Relaxed structures: CsYTi2O6

Hydrostatic pressure was applied to CsYTi2O6. The atoms and the lattice relaxed at each pressure.

CsYTi2O6 (P4/mmm), at 2.5 GPa, relaxed in PBE (Quantum ESPRESSO):
{"group": "P4/mmm", "cell": {"a": 3.971, "c": 7.777}, "sites": [["Cs", "1c", 0.5, 0.5, 0], ["O", "1a", 0, 0, 0], ["O", "1b", 0, 0, 0.5], ["O", "4i", 0, 0.5, 0.2904], ["Ti", "2g", 0, 0, 0.2554], ["Y", "1d", 0.5, 0.5, 0.5]]}

CsYTi2O6 (P4/mmm), at 5 GPa, relaxed in PBE (Quantum ESPRESSO):
{"group": "P4/mmm", "cell": {"a": 3.951, "c": 7.749}, "sites": [["Cs", "1c", 0.5, 0.5, 0], ["O", "1a", 0, 0, 0], ["O", "1b", 0, 0, 0.5], ["O", "4i", 0, 0.5, 0.2901], ["Ti", "2g", 0, 0, 0.2549], ["Y", "1d", 0.5, 0.5, 0.5]]}

CsYTi2O6 (P4/mmm), at 7.5 GPa, relaxed in PBE (Quantum ESPRESSO):
{"group": "P4/mmm", "cell": {"a": 3.933, "c": 7.722}, "sites": [["Cs", "1c", 0.5, 0.5, 0], ["O", "1a", 0, 0, 0], ["O", "1b", 0, 0, 0.5], ["O", "4i", 0, 0.5, 0.2899], ["Ti", "2g", 0, 0, 0.2545], ["Y", "1d", 0.5, 0.5, 0.5]]}

CsYTi2O6 (P4/mmm), at 10 GPa, relaxed in PBE (Quantum ESPRESSO):
{"group": "P4/mmm", "cell": {"a": 3.915, "c": 7.696}, "sites": [["Cs", "1c", 0.5, 0.5, 0], ["O", "1a", 0, 0, 0], ["O", "1b", 0, 0, 0.5], ["O", "4i", 0, 0.5, 0.2896], ["Ti", "2g", 0, 0, 0.2541], ["Y", "1d", 0.5, 0.5, 0.5]]}
